Relaxed structures: HfSnS4

In HfSnS4, every Sn atom was replaced by Ti, Zr or Pt. Each began in the structure of HfSnS4, and the atoms and the lattice relaxed within its symmetry.

HfSnS4 (P3m1), relaxed in r2SCAN+rVV10 (VASP):
{"group": "P3m1", "cell": {"a": 3.643, "c": 11.907}, "sites": [["Hf", "1c", "2/3", "1/3", 0.1262], ["S", "1a", 0, 0, 0.0063], ["S", "1a", 0, 0, 0.5003], ["S", "1b", "1/3", "2/3", 0.2459], ["S", "1c", "2/3", "1/3", 0.7474], ["Sn", "1b", "1/3", "2/3", 0.6239]]}

HfTiS4 (P3m1), relaxed in r2SCAN+D3(BJ) (VASP):
{"group": "P3m1", "cell": {"a": 3.526, "c": 11.689}, "sites": [["Hf", "1c", "2/3", "1/3", 0.1249], ["S", "1a", 0, 0, 0.5091], ["S", "1a", 0, 0, 0.9987], ["S", "1b", "1/3", "2/3", 0.2509], ["S", "1c", "2/3", "1/3", 0.741], ["Ti", "1b", "1/3", "2/3", 0.6253]]}

HfTiS4 (P3m1), relaxed in rev-vdW-DF2 (VASP):
{"group": "P3m1", "cell": {"a": 3.518, "c": 11.654}, "sites": [["Hf", "1c", "2/3", "1/3", 0.1249], ["S", "1a", 0, 0, 0.5075], ["S", "1a", 0, 0, 0.9964], ["S", "1b", "1/3", "2/3", 0.253], ["S", "1c", "2/3", "1/3", 0.7427], ["Ti", "1b", "1/3", "2/3", 0.6255]]}

HfTiS4 (P3m1), relaxed in r2SCAN+rVV10 (VASP):
{"group": "P3m1", "cell": {"a": 3.531, "c": 11.745}, "sites": [["Hf", "1c", "2/3", "1/3", 0.125], ["S", "1a", 0, 0, 0.5094], ["S", "1a", 0, 0, 0.9992], ["S", "1b", "1/3", "2/3", 0.2505], ["S", "1c", "2/3", "1/3", 0.7406], ["Ti", "1b", "1/3", "2/3", 0.6252]]}

HfZrS4 (P3m1), relaxed in r2SCAN+D3(BJ) (VASP):
{"group": "P3m1", "cell": {"a": 3.648, "c": 11.824}, "sites": [["Hf", "1c", "2/3", "1/3", 0.1248], ["S", "1a", 0, 0, 0.0046], ["S", "1a", 0, 0, 0.5025], ["S", "1b", "1/3", "2/3", 0.2448], ["S", "1c", "2/3", "1/3", 0.7479], ["Zr", "1b", "1/3", "2/3", 0.6253]]}

HfZrS4 (P3m1), relaxed in rev-vdW-DF2 (VASP):
{"group": "P3m1", "cell": {"a": 3.638, "c": 11.775}, "sites": [["Hf", "1c", "2/3", "1/3", 0.1248], ["S", "1a", 0, 0, 0.0023], ["S", "1a", 0, 0, 0.5007], ["S", "1b", "1/3", "2/3", 0.2471], ["S", "1c", "2/3", "1/3", 0.7498], ["Zr", "1b", "1/3", "2/3", 0.6253]]}

HfZrS4 (P3m1), relaxed in r2SCAN+rVV10 (VASP):
{"group": "P3m1", "cell": {"a": 3.652, "c": 11.852}, "sites": [["Hf", "1c", "2/3", "1/3", 0.1248], ["S", "1a", 0, 0, 0.0048], ["S", "1a", 0, 0, 0.5026], ["S", "1b", "1/3", "2/3", 0.2447], ["S", "1c", "2/3", "1/3", 0.7478], ["Zr", "1b", "1/3", "2/3", 0.6253]]}

HfPtS4 (P3m1), relaxed in r2SCAN+D3(BJ) (VASP):
{"group": "P3m1", "cell": {"a": 3.575, "c": 11.304}, "sites": [["Hf", "1c", "2/3", "1/3", 0.1254], ["Pt", "1b", "1/3", "2/3", 0.6248], ["S", "1a", 0, 0, 0.5173], ["S", "1a", 0, 0, 0.9967], ["S", "1b", "1/3", "2/3", 0.2538], ["S", "1c", "2/3", "1/3", 0.7319]]}

HfPtS4 (P3m1), relaxed in rev-vdW-DF2 (VASP):
{"group": "P3m1", "cell": {"a": 3.585, "c": 11.242}, "sites": [["Hf", "1c", "2/3", "1/3", 0.1253], ["Pt", "1b", "1/3", "2/3", 0.625], ["S", "1a", 0, 0, 0.5159], ["S", "1a", 0, 0, 0.9946], ["S", "1b", "1/3", "2/3", 0.2556], ["S", "1c", "2/3", "1/3", 0.7337]]}

HfPtS4 (P3m1), relaxed in r2SCAN+rVV10 (VASP):
{"group": "P3m1", "cell": {"a": 3.578, "c": 11.352}, "sites": [["Hf", "1c", "2/3", "1/3", 0.1255], ["Pt", "1b", "1/3", "2/3", 0.6247], ["S", "1a", 0, 0, 0.5175], ["S", "1a", 0, 0, 0.9971], ["S", "1b", "1/3", "2/3", 0.2536], ["S", "1c", "2/3", "1/3", 0.7316]]}

HfPtS4 (P3m1), held on the lattice of HfSnS4, relaxed in r2SCAN+D3(BJ) (VASP):
{"group": "P3m1", "cell": {"a": 3.64, "c": 11.886}, "sites": [["Hf", "1c", "2/3", "1/3", 0.1256], ["Pt", "1b", "1/3", "2/3", 0.6245], ["S", "1a", 0, 0, 0.0052], ["S", "1a", 0, 0, 0.5246], ["S", "1b", "1/3", "2/3", 0.2459], ["S", "1c", "2/3", "1/3", 0.7242]]}

HfPtS4 (P3m1), held on the lattice of HfSnS4, relaxed in rev-vdW-DF2 (VASP):
{"group": "P3m1", "cell": {"a": 3.649, "c": 11.817}, "sites": [["Hf", "1c", "2/3", "1/3", 0.125], ["Pt", "1b", "1/3", "2/3", 0.6251], ["S", "1a", 0, 0, 0.0028], ["S", "1a", 0, 0, 0.5237], ["S", "1b", "1/3", "2/3", 0.2471], ["S", "1c", "2/3", "1/3", 0.7263]]}

HfPtS4 (P3m1), held on the lattice of HfSnS4, relaxed in r2SCAN+rVV10 (VASP):
{"group": "P3m1", "cell": {"a": 3.643, "c": 11.907}, "sites": [["Hf", "1c", "2/3", "1/3", 0.1259], ["Pt", "1b", "1/3", "2/3", 0.6242], ["S", "1a", 0, 0, 0.0055], ["S", "1a", 0, 0, 0.5244], ["S", "1b", "1/3", "2/3", 0.2461], ["S", "1c", "2/3", "1/3", 0.7239]]}
